Relaxed structures: MgPt3O8

One point defect at a time was put into MgPt3O8: Pt-on-Mg antisite; Cu interstitial. The perfect cell has 48 atoms. Its lattice was held, and the atoms relaxed.

MgPt3O8 (R-3m), relaxed in rVV10:
{"group": "R-3m", "cell": {"a": 6.3, "c": 12.729}, "sites": [["Mg", "3a", 0, 0, 0], ["O", "6c", 0, 0, 0.2546], ["O", "18h", 0.0171, 0.5086, 0.2588], ["Pt", "9e", 0, 0.5, 0]]}

MgPt3O8 (R-3m), relaxed in r2SCAN+D3(BJ)-ATM:
{"group": "R-3m", "cell": {"a": 6.177, "c": 12.849}, "sites": [["Mg", "3a", 0, 0, 0], ["O", "6c", 0, 0, 0.2571], ["O", "18h", 0.0182, 0.5091, 0.2603], ["Pt", "9e", 0, 0.5, 0]]}

A neutral Pt-on-Mg antisite in MgPt3O8 (R-3m), 48-atom cell, spin-polarized, relaxed in r2SCAN+D3(BJ):
{"group": "R-3m", "cell": {"a": 12.345, "c": 12.743}, "sites": [["Mg", "9e", 0, 0.5, 0], ["O", "6c", 0, 0, 0.2547], ["O", "18h", 0.0011, 0.5006, 0.258], ["O", "18h", 0.0785, 0.157, 0.4061], ["O", "18h", 0.0838, 0.1677, 0.9274], ["O", "36i", 0.0071, 0.2538, 0.7416], ["Pt", "3a", 0, 0, 0], ["Pt", "18f", 0, 0.2519, 0], ["Pt", "18h", 0.0831, 0.1662, 0.6683]]}

A neutral Pt-on-Mg antisite in MgPt3O8 (R-3m), 48-atom cell, spin-polarized, relaxed in rVV10 (doubtful):
{"group": "R-3m", "cell": {"a": 12.599, "c": 12.729}, "sites": [["Mg", "9e", 0, 0.5, 0], ["O", "6c", 0, 0, 0.2534], ["O", "18h", 0.0011, 0.5006, 0.2563], ["O", "18h", 0.0788, 0.1576, 0.4072], ["O", "18h", 0.0839, 0.1679, 0.9262], ["O", "36i", 0.0065, 0.2533, 0.7424], ["Pt", "3a", 0, 0, 0], ["Pt", "18f", 0, 0.2521, 0], ["Pt", "18h", 0.0831, 0.1662, 0.6681]]}

A neutral Pt-on-Mg antisite in MgPt3O8 (R-3m), 48-atom cell, spin-polarized, relaxed in r2SCAN+D3(BJ)-ATM:
{"group": "R-3m", "cell": {"a": 12.353, "c": 12.849}, "sites": [["Mg", "9e", 0, 0.5, 0], ["O", "6c", 0, 0, 0.2553], ["O", "18h", 0.0011, 0.5006, 0.2587], ["O", "18h", 0.0785, 0.1569, 0.4054], ["O", "18h", 0.0838, 0.1676, 0.9279], ["O", "36i", 0.0072, 0.2539, 0.7411], ["Pt", "3a", 0, 0, 0], ["Pt", "18f", 0, 0.2519, 0], ["Pt", "18h", 0.0831, 0.1662, 0.6684]]}

A neutral Cu interstitial in MgPt3O8 (R-3m), 48-atom cell, spin-polarized, relaxed in r2SCAN+D3(BJ):
{"group": "R3m", "cell": {"a": 12.345, "c": 12.743}, "sites": [["Cu", "3a", 0, 0, 0.8932], ["Mg", "3a", 0, 0, 0.1116], ["Mg", "9b", 0.1667, 0.3335, 0.335], ["O", "3a", 0, 0, 0.2637], ["O", "3a", 0, 0, 0.7366], ["O", "9b", 0.0017, 0.5009, 0.7442], ["O", "9b", 0.0801, 0.1601, 0.4113], ["O", "9b", 0.0879, 0.1758, 0.9224], ["O", "9b", 0.1596, 0.0798, 0.589], ["O", "9b", 0.1675, 0.3351, 0.5882], ["O", "9b", 0.1775, 0.0887, 0.0763], ["O", "18c", 0.0092, 0.2541, 0.7388], ["O", "18c", 0.0879, 0.4133, 0.9279], ["Pt", "9b", 0.0839, 0.1677, 0.6611], ["Pt", "9b", 0.1683, 0.0842, 0.3383], ["Pt", "18c", 0.0837, 0.4169, 0.6662]]}

A neutral Cu interstitial in MgPt3O8 (R-3m), 48-atom cell, spin-polarized, relaxed in rVV10:
{"group": "R3m", "cell": {"a": 12.599, "c": 12.729}, "sites": [["Cu", "3a", 0, 0, 0.8929], ["Mg", "3a", 0, 0, 0.1094], ["Mg", "9b", 0.1667, 0.3334, 0.3345], ["O", "3a", 0, 0, 0.2631], ["O", "3a", 0, 0, 0.7364], ["O", "9b", 0.0015, 0.5008, 0.7465], ["O", "9b", 0.0803, 0.1606, 0.4125], ["O", "9b", 0.0882, 0.1764, 0.9221], ["O", "9b", 0.1606, 0.0803, 0.5875], ["O", "9b", 0.1679, 0.3358, 0.5863], ["O", "9b", 0.1778, 0.0889, 0.0782], ["O", "18c", 0.0087, 0.2536, 0.7393], ["O", "18c", 0.0878, 0.4132, 0.9272], ["Pt", "9b", 0.0839, 0.1679, 0.6604], ["Pt", "9b", 0.1683, 0.0842, 0.3389], ["Pt", "18c", 0.0837, 0.417, 0.6664]]}

A neutral Cu interstitial in MgPt3O8 (R-3m), 48-atom cell, spin-polarized, relaxed in r2SCAN+D3(BJ)-ATM:
{"group": "R3m", "cell": {"a": 12.353, "c": 12.849}, "sites": [["Cu", "3a", 0, 0, 0.8929], ["Mg", "3a", 0, 0, 0.1122], ["Mg", "9b", 0.1668, 0.3335, 0.3352], ["O", "3a", 0, 0, 0.2635], ["O", "3a", 0, 0, 0.7368], ["O", "9b", 0.0017, 0.5008, 0.7434], ["O", "9b", 0.08, 0.1599, 0.4105], ["O", "9b", 0.0878, 0.1757, 0.9227], ["O", "9b", 0.1595, 0.0797, 0.59], ["O", "9b", 0.1674, 0.3349, 0.5889], ["O", "9b", 0.1773, 0.0886, 0.0757], ["O", "18c", 0.0093, 0.2544, 0.7384], ["O", "18c", 0.0878, 0.4132, 0.9284], ["Pt", "9b", 0.0839, 0.1677, 0.6616], ["Pt", "9b", 0.1683, 0.0842, 0.3379], ["Pt", "18c", 0.0838, 0.417, 0.6661]]}
